Crystal record: SnTa2Se4 (C2/m)

This crystal was built from TiTa2Se4 (C2/m) by replacing Ti by Hf, then replacing Hf by Sn.

How was it computed?
The geometry is from PBEsol (VASP, 500 eV cutoff) under symmetry constraints. Single-point runs followed with the hybrid HSE06 (VASP). Values from the machine-learned potential PET-OMat-S follow a separate relaxation.

Computing times, on virtual CPUs of a shared AMD EPYC server
Method | k-points | One run
PBEsol (VASP) | 12×7×12 | 2.6 min on 8 CPUs
r2SCAN (VASP) | 12×7×12 | 7.2 min on 6 CPUs
HSE06 (VASP) | 10×6×10 | 2.5 h on 16 CPUs
RPA@r2SCAN (VASP) | n/a | 2.5 h on 16 CPUs
PET-OMat-S | n/a | under 1 s on 1 CPU
One run is the wall time to compute the 7-atom cell from scratch, at fixed geometry with those k-points, plus any analysis of its bands, orbitals and charges, which differs between methods. HSE06 (VASP) takes its exact exchange from every second k-point along each axis. The RPA's time for a cell covers about twenty starts of its program, on the primitive cell and several k-meshes, which count as one run.

HSE06 tends to make a metal's bands too wide and its moments too large, so a GGA is often nearer to measurement. The density of states is a broadened average over interpolated bands, and can be 20% or more from the value at the Fermi level itself.

Where are the atoms?
{"space_group": "C2/m (No. 12)", "abc_angstrom": [15.405, 3.454, 6.209], "angles": [90, 108.62, 90], "sites": [["Sn", "2a", 0, 0, 0], ["Se", "4i", 0.1207, 0, 0.4827], ["Se", "4i", 0.6585, 0, 0.0031], ["Ta", "4i", 0.2542, 0, 0.3146]]}

What does the calculation predict?
Property | Method and value
Formation energy (eV/atom) | PBEsol gives −0.672, PET-OMat-S gives −0.656
Volume per atom (Å³) | PBEsol gives 22.37, PET-OMat-S gives 23.40
Bulk modulus (GPa) | PET-OMat-S gives 55
Density of states at E_F (states/eV per atom) | PBEsol gives 0.42, HSE06 gives 0.25

It has no band gap in PBEsol, and the states at the Fermi level are mainly Ta d. It has none in HSE06 either.

What is known of its stability?
At 0 K, PET-OMat-S finds a vibration that is very soft or unstable. The RPA's numerical error is about 5 meV per atom in a crystal with a clear gap and 15 in one without, or at times three times that, so it doesn't resolve smaller differences. In RPA@r2SCAN (VASP), at the PBEsol geometry and so with some strain energy, this crystal's formation energy from the elements is −0.726 eV/atom.